Relaxed structures: CsRbSnI6

In CsRbSnI6, one Sn atom in 4 was replaced by Fe or Ga. All runs used one cell of 36 atoms, in which the atoms and the lattice relaxed.

CsRbSnI6 (F-43m), relaxed in r2SCAN (VASP):
{"group": "F-43m", "cell": {"a": 11.781}, "sites": [["Cs", "4d", 0.25, 0.25, 0.75], ["I", "24f", 0, 0, 0.2446], ["Rb", "4c", 0.25, 0.25, 0.25], ["Sn", "4a", 0, 0, 0]]}

CsRbSnI6 (F-43m), relaxed in SOGGA (VASP):
{"group": "F-43m", "cell": {"a": 11.414}, "sites": [["Cs", "4d", 0.25, 0.25, 0.75], ["I", "24f", 0, 0, 0.2504], ["Rb", "4c", 0.25, 0.25, 0.25], ["Sn", "4a", 0, 0, 0]]}

CsRbSnI6 (F-43m), relaxed in LDA (CP2K):
{"group": "F-43m", "cell": {"a": 11.315}, "sites": [["Cs", "4d", 0.25, 0.25, 0.75], ["I", "24f", 0, 0, 0.2525], ["Rb", "4c", 0.25, 0.25, 0.25], ["Sn", "4a", 0, 0, 0]]}

Fe substituting for Sn in CsRbSnI6 (F-43m), 1 in 4, spin-polarized, relaxed in r2SCAN (VASP):
{"group": "P-43m", "cell": {"a": 11.684}, "sites": [["Cs", "4e", 0.2483, 0.2483, 0.7517], ["Fe", "1a", 0, 0, 0], ["I", "6f", 0, 0, 0.2369], ["I", "6g", 0.2457, 0.5, 0.5], ["I", "12h", 0, 0.2532, 0.5], ["Rb", "4e", 0.2455, 0.2455, 0.2455], ["Sn", "3c", 0, 0.5, 0.5]]}

Fe substituting for Sn in CsRbSnI6 (F-43m), 1 in 4, spin-polarized, relaxed in PBEsol (GPAW) (doubtful):
{"group": "P-43m", "cell": {"a": 11.398}, "sites": [["Cs", "4e", 0.2495, 0.2495, 0.7505], ["Fe", "1a", 0, 0, 0], ["I", "6f", 0, 0, 0.2317], ["I", "6g", 0.251, 0.5, 0.5], ["I", "12h", 0, 0.2471, 0.5], ["Rb", "4e", 0.2489, 0.2489, 0.2489], ["Sn", "3c", 0, 0.5, 0.5]]}

Fe substituting for Sn in CsRbSnI6 (F-43m), 1 in 4, spin-polarized, relaxed in SOGGA (VASP) (doubtful):
{"group": "P-43m", "cell": {"a": 11.324}, "sites": [["Cs", "4e", 0.2494, 0.2494, 0.7506], ["Fe", "1a", 0, 0, 0], ["I", "6f", 0, 0, 0.2314], ["I", "6g", 0.2515, 0.5, 0.5], ["I", "12h", 0, 0.2466, 0.5], ["Rb", "4e", 0.249, 0.249, 0.249], ["Sn", "3c", 0, 0.5, 0.5]]}

Ga substituting for Sn in CsRbSnI6 (F-43m), 1 in 4, relaxed in r2SCAN (VASP):
{"group": "P-43m", "cell": {"a": 11.7}, "sites": [["Cs", "4e", 0.2488, 0.2488, 0.7512], ["Ga", "1a", 0, 0, 0], ["I", "6f", 0, 0, 0.239], ["I", "6g", 0.2455, 0.5, 0.5], ["I", "12h", 0, 0.2537, 0.5], ["Rb", "4e", 0.2458, 0.2458, 0.2458], ["Sn", "3c", 0, 0.5, 0.5]]}

Ga substituting for Sn in CsRbSnI6 (F-43m), 1 in 4, relaxed in SOGGA (VASP):
{"group": "P-43m", "cell": {"a": 11.353}, "sites": [["Cs", "4e", 0.2496, 0.2496, 0.7504], ["Ga", "1a", 0, 0, 0], ["I", "6f", 0, 0, 0.2433], ["I", "6g", 0.2512, 0.5, 0.5], ["I", "12h", 0, 0.2479, 0.5], ["Rb", "4e", 0.2482, 0.2482, 0.2482], ["Sn", "3c", 0, 0.5, 0.5]]}

Ga substituting for Sn in CsRbSnI6 (F-43m), 1 in 4, relaxed in LDA (CP2K):
{"group": "P-43m", "cell": {"a": 11.247}, "sites": [["Cs", "4e", 0.2497, 0.2497, 0.7503], ["Ga", "1a", 0, 0, 0], ["I", "6f", 0, 0, 0.2455], ["I", "6g", 0.2533, 0.5, 0.5], ["I", "12h", 0, 0.2459, 0.5], ["Rb", "4e", 0.2482, 0.2482, 0.2482], ["Sn", "3c", 0, 0.5, 0.5]]}
